Relaxed structures: NaFeO2

Biaxial strain was applied to NaFeO2 in the (001) plane. Positive strain is tensile. The atoms and the rest of the lattice relaxed, so that the only stress is the imposed one.

NaFeO2 (C2/m), -1.5% biaxial strain in the (001) plane, spin-polarized, relaxed in PBE (VASP):
{"group": "C2/m", "cell": {"a": 5.293, "b": 2.967, "c": 5.695, "beta": 108.28}, "sites": [["Fe", "2d", 0, 0.5, 0.5], ["Na", "2a", 0, 0, 0], ["O", "4i", 0.2296, 0, 0.7009]]}

NaFeO2 (C2/m), -0.75% biaxial strain in the (001) plane, spin-polarized, relaxed in PBE (VASP):
{"group": "C2/m", "cell": {"a": 5.334, "b": 2.99, "c": 5.679, "beta": 108.52}, "sites": [["Fe", "2d", 0, 0.5, 0.5], ["Na", "2a", 0, 0, 0], ["O", "4i", 0.2294, 0, 0.7001]]}

NaFeO2 (C2/m), +0.75% biaxial strain in the (001) plane, spin-polarized, relaxed in PBE (VASP):
{"group": "C2/m", "cell": {"a": 5.414, "b": 3.035, "c": 5.649, "beta": 108.95}, "sites": [["Fe", "2d", 0, 0.5, 0.5], ["Na", "2a", 0, 0, 0], ["O", "4i", 0.2294, 0, 0.6988]]}

NaFeO2 (C2/m), +1.5% biaxial strain in the (001) plane, spin-polarized, relaxed in PBE (VASP):
{"group": "C2/m", "cell": {"a": 5.455, "b": 3.058, "c": 5.635, "beta": 109.19}, "sites": [["Fe", "2d", 0, 0.5, 0.5], ["Na", "2a", 0, 0, 0], ["O", "4i", 0.2291, 0, 0.6981]]}

NaFeO2 (C2/m), +1.5% biaxial strain in the (001) plane, other dimensions held, spin-polarized, relaxed in PBE (VASP):
{"group": "C2/m", "cell": {"a": 5.455, "b": 3.058, "c": 5.673, "beta": 108.97}, "sites": [["Fe", "2d", 0, 0.5, 0.5], ["Na", "2a", 0, 0, 0], ["O", "4i", 0.2287, 0, 0.6973]]}
